Relaxed structures: PtPd6Ag

In PtPd6Ag, one Pt atom in 4 was replaced by Fe, Ni or Cu. All runs used one cell of 32 atoms, in which the atoms and the lattice relaxed.

PtPd6Ag (P4/mmm), relaxed in PBEsol:
{"group": "P4/mmm", "cell": {"a": 3.898, "c": 7.804}, "sites": [["Ag", "1d", 0.5, 0.5, 0.5], ["Pd", "1a", 0, 0, 0], ["Pd", "1b", 0, 0, 0.5], ["Pd", "4i", 0, 0.5, 0.247], ["Pt", "1c", 0.5, 0.5, 0]]}

PtPd6Ag (P4/mmm), relaxed in HSE06:
{"group": "P4/mmm", "cell": {"a": 3.923, "c": 7.906}, "sites": [["Ag", "1d", 0.5, 0.5, 0.5], ["Pd", "1a", 0, 0, 0], ["Pd", "1b", 0, 0, 0.5], ["Pd", "4i", 0, 0.5, 0.2458], ["Pt", "1c", 0.5, 0.5, 0]]}

Fe substituting for Pt in PtPd6Ag (P4/mmm), 1 in 4, spin-polarized, relaxed in PBEsol:
{"group": "I4/mmm", "cell": {"a": 7.791, "c": 15.556}, "sites": [["Ag", "4d", 0, 0.5, 0.25], ["Ag", "4e", 0, 0, 0.2486], ["Fe", "2b", 0, 0, 0.5], ["Pd", "8f", 0.25, 0.25, 0.25], ["Pd", "8h", 0.2462, 0.2462, 0.5], ["Pd", "16n", 0, 0.2464, 0.3774], ["Pd", "16n", 0, 0.2513, 0.1223], ["Pt", "2a", 0, 0, 0], ["Pt", "4c", 0, 0.5, 0]]}

Fe substituting for Pt in PtPd6Ag (P4/mmm), 1 in 4, spin-polarized, relaxed in r2SCAN (doubtful):
{"group": "I4/mmm", "cell": {"a": 7.866, "c": 15.691}, "sites": [["Ag", "4d", 0, 0.5, 0.25], ["Ag", "4e", 0, 0, 0.2493], ["Fe", "2b", 0, 0, 0.5], ["Pd", "8f", 0.25, 0.25, 0.25], ["Pd", "8h", 0.2458, 0.2458, 0.5], ["Pd", "16n", 0, 0.2469, 0.378], ["Pd", "16n", 0, 0.2505, 0.1222], ["Pt", "2a", 0, 0, 0], ["Pt", "4c", 0, 0.5, 0]]}

Ni substituting for Pt in PtPd6Ag (P4/mmm), 1 in 4, spin-polarized, relaxed in PBEsol:
{"group": "I4/mmm", "cell": {"a": 7.78, "c": 15.56}, "sites": [["Ag", "4d", 0, 0.5, 0.25], ["Ag", "4e", 0, 0, 0.251], ["Ni", "2a", 0, 0, 0], ["Pd", "8f", 0.25, 0.25, 0.25], ["Pd", "8h", 0.2473, 0.2473, 0], ["Pd", "16n", 0, 0.2464, 0.1223], ["Pd", "16n", 0, 0.2513, 0.3773], ["Pt", "2b", 0, 0, 0.5], ["Pt", "4c", 0, 0.5, 0]]}

Ni substituting for Pt in PtPd6Ag (P4/mmm), 1 in 4, spin-polarized, relaxed in r2SCAN (doubtful):
{"group": "I4/mmm", "cell": {"a": 7.861, "c": 15.675}, "sites": [["Ag", "4d", 0, 0.5, 0.25], ["Ag", "4e", 0, 0, 0.2498], ["Ni", "2b", 0, 0, 0.5], ["Pd", "8f", 0.25, 0.25, 0.25], ["Pd", "8h", 0.2485, 0.2485, 0.5], ["Pd", "16n", 0, 0.2463, 0.3787], ["Pd", "16n", 0, 0.2509, 0.1228], ["Pt", "2a", 0, 0, 0], ["Pt", "4c", 0, 0.5, 0]]}

Cu substituting for Pt in PtPd6Ag (P4/mmm), 1 in 4, relaxed in PBEsol:
{"group": "I4/mmm", "cell": {"a": 7.779, "c": 15.581}, "sites": [["Ag", "4d", 0, 0.5, 0.25], ["Ag", "4e", 0, 0, 0.2486], ["Cu", "2b", 0, 0, 0.5], ["Pd", "8f", 0.25, 0.25, 0.25], ["Pd", "8h", 0.2471, 0.2471, 0.5], ["Pd", "16n", 0, 0.2469, 0.377], ["Pd", "16n", 0, 0.2515, 0.1225], ["Pt", "2a", 0, 0, 0], ["Pt", "4c", 0, 0.5, 0]]}

Cu substituting for Pt in PtPd6Ag (P4/mmm), 1 in 4, relaxed in r2SCAN:
{"group": "I4/mmm", "cell": {"a": 7.842, "c": 15.725}, "sites": [["Ag", "4d", 0, 0.5, 0.25], ["Ag", "4e", 0, 0, 0.2522], ["Cu", "2a", 0, 0, 0], ["Pd", "8f", 0.25, 0.25, 0.25], ["Pd", "8h", 0.2464, 0.2464, 0], ["Pd", "16n", 0, 0.2462, 0.1231], ["Pd", "16n", 0, 0.2521, 0.378], ["Pt", "2b", 0, 0, 0.5], ["Pt", "4c", 0, 0.5, 0]]}

Cu substituting for Pt in PtPd6Ag (P4/mmm), 1 in 4, relaxed in HSE06:
{"group": "I4/mmm", "cell": {"a": 7.847, "c": 15.746}, "sites": [["Ag", "4d", 0, 0.5, 0.25], ["Ag", "4e", 0, 0, 0.2456], ["Cu", "2b", 0, 0, 0.5], ["Pd", "8f", 0.25, 0.25, 0.25], ["Pd", "8h", 0.2457, 0.2457, 0.5], ["Pd", "16n", 0, 0.2451, 0.376], ["Pd", "16n", 0, 0.2543, 0.1206], ["Pt", "2a", 0, 0, 0], ["Pt", "4c", 0, 0.5, 0]]}
